Trigonal La2PbI2 from first principles

The starting structure is a calculated one from the Alexandria database (agm002280975).

Structure relaxed by HSE06+D3 in the program VASP. Relaxed separately: r2SCAN+D3(BJ) (our DFT code), r2SCAN+rVV10+SOC (our DFT code) and rVV10 (our DFT code).

Computing times, on virtual CPUs of a shared Intel Xeon server
Method | k-points | One run
HSE06+D3 (VASP) | 4×4×4 | not given
rVV10 (our DFT code) | 7×7×7 | 71 s on 1 CPU
r2SCAN+D3(BJ) (our DFT code) | 7×7×7 | 1.8 min on 1 CPU
r2SCAN+rVV10+SOC (our DFT code) | 7×7×7 | 1.8 min on 2 CPUs
HSEsol (VASP) | 4×4×4 | not given
One run is the wall time to compute the 5-atom cell from scratch, at fixed geometry with those k-points, plus any analysis of its bands, orbitals and charges, which differs between methods. Semilocal runs correct the energies, forces and stresses of HSE06+D3 (VASP) and HSEsol (VASP) for a coarse k-mesh, and a single run's time leaves them out.

The formation energy's elemental references include the I2 molecule. HSE06+D3 (VASP): In tests on layered crystals, this functional mostly had a layer's own lattice within 1%, but put the layers 2 to 3% too far apart. The HSE06+D3 k-mesh is coarse, which can put its gap about 0.05 eV off. A review of the runs doubts the band gap from HSEsol (VASP), as the run may have ended in a false, metastable or unconverged electronic or spin state.

Property | Method and value
Band gap (eV) | HSE06+D3 gives 0.60, r2SCAN+D3(BJ) gives 0.50, r2SCAN+rVV10+SOC gives 0.18, rVV10 gives 0.22
Formation energy (eV/atom) | r2SCAN+D3(BJ) gives −1.540, r2SCAN+rVV10+SOC gives −1.554, rVV10 gives −1.342
Volume per atom (Å³) | HSE06+D3 gives 41.04, r2SCAN+D3(BJ) gives 40.67, r2SCAN+rVV10+SOC gives 40.31, rVV10 gives 40.94
Bulk modulus (GPa) | rVV10 gives 24
Harmonic-mean electron mass (m_e) | r2SCAN+D3(BJ) gives 0.415
Harmonic-mean hole mass (m_e) | r2SCAN+D3(BJ) gives 0.67
Shear modulus (GPa) | rVV10 gives 12
Highest TO phonon at Γ (cm⁻¹) | rVV10 gives 138

In HSE06+D3 the gap is indirect; the valence edge is mainly Pb p and La d; the conduction edge is mainly La d.

At 0 K, rVV10 finds no imaginary vibration at the zone centre.

The crystal is trigonal (R-3m). Its primitive cell in extended XYZ format, in Å:
5
Lattice="-2.3237 4.0248 0 2.3237 4.0248 0 -2.3237 -1.3416 -10.9701" pbc="T T T"
I 0 2.683 -3.74
I -2.324 4.025 -7.23
La -2.324 1.342 -9.172
La 0 5.366 -1.798
Pb 0 0 0